Tetragonal Fe2CoAl4 from first principles

The starting structure is a calculated one from the Alexandria database (agm006062544).

Structure relaxed by PBEsol in the program VASP. Also run on that structure: MGGAC (VASP) and r2SCAN (VASP). Relaxed separately: the machine-learned potential PET-OMat-S.

Computing times, on virtual CPUs of a shared Intel Xeon server
Method | k-points | One run
PBEsol (VASP) | 10×10×10 | not given
MGGAC (VASP) | 10×10×10 | not given
r2SCAN (VASP) | 10×10×10 | not given
PET-OMat-S | n/a | under 1 s on 1 CPU
PBEsol+DMFT (w2dynamics) | 12×12×12 | 9.1 min on 8 CPUs
One run is the wall time to compute the 7-atom cell from scratch, at fixed geometry with those k-points, plus any analysis of its bands, orbitals and charges, which differs between methods. DMFT's k-points and times are for primitive cells, which can have fewer atoms, and one run covers its bands and all the iterations of its loop.

The properties listed below are for a state with no moment on Co or Fe. Optical values are for the mean permittivity over polarisations, from direct transitions, broadened by 0.1 eV or more, and lack excitons, local fields and phonons. They have a k-mesh of their own (18×18×18), which can leave them a few per cent off. Free electrons have Gaussian fillings of 0.2 eV here, and an assumed damping of 0.1 eV. In tests on known metals, the reflectance of orange or red light was typically 5 points off, but up to 30 in coloured ones such as copper and gold. In tests on known crystals, the index and extinction at 193 nm were typically 0.1 off, and at times 0.6. MGGAC is a meta-GGA whose exchange comes from a model hole and depends on the kinetic energy density alone. The density of states is a broadened average over interpolated bands, and can be 20% or more from the value at the Fermi level itself.

The crystal is tetragonal (I4/mmm). Its primitive cell in POSCAR format:
Fe2CoAl4
1.0
-2.8108 2.8108 2.8313
2.8108 -2.8108 2.8313
2.8108 2.8108 -2.8313
Al Fe Co
4 2 1
Direct
0.5 0.5 0.5
0.5 0 0
0 0 0.5
0 0.5 0
0.5 0 0.5
0 0.5 0.5
0 0 0

At 0 K, PET-OMat-S finds no imaginary vibration in a supercell of 56 atoms.

Property | Method and value
Formation energy (eV/atom) | PBEsol gives −0.375, PET-OMat-S gives −0.371
Volume per atom (Å³) | PBEsol gives 12.78, PET-OMat-S gives 13.07
Reflectance at 589 nm (%) | PBEsol gives 58.0, r2SCAN gives 56.5
Refractive index at 589 nm | PBEsol gives 1.65, r2SCAN gives 2.01
Extinction coefficient at 193 nm | PBEsol gives 2.32, r2SCAN gives 2.33
Bulk modulus (GPa) | PET-OMat-S gives 150
Density of states at E_F (states/eV per atom) | PBEsol gives 0.53, MGGAC gives 0.40, r2SCAN gives 0.44

It has no band gap in PBEsol, and the states at the Fermi level are mainly Fe d. Dynamical mean-field theory (PBEsol+DMFT in w2dynamics; U = 7.3 eV and J = 0.88 eV on Co d; U = 6.6 eV and J = 0.82 eV on Fe d) describes the paramagnet at 600 K. Such results depend on U and J. The paramagnet is a Fermi liquid. It has a mass enhancement of 1.4 and no large unscreened d moment.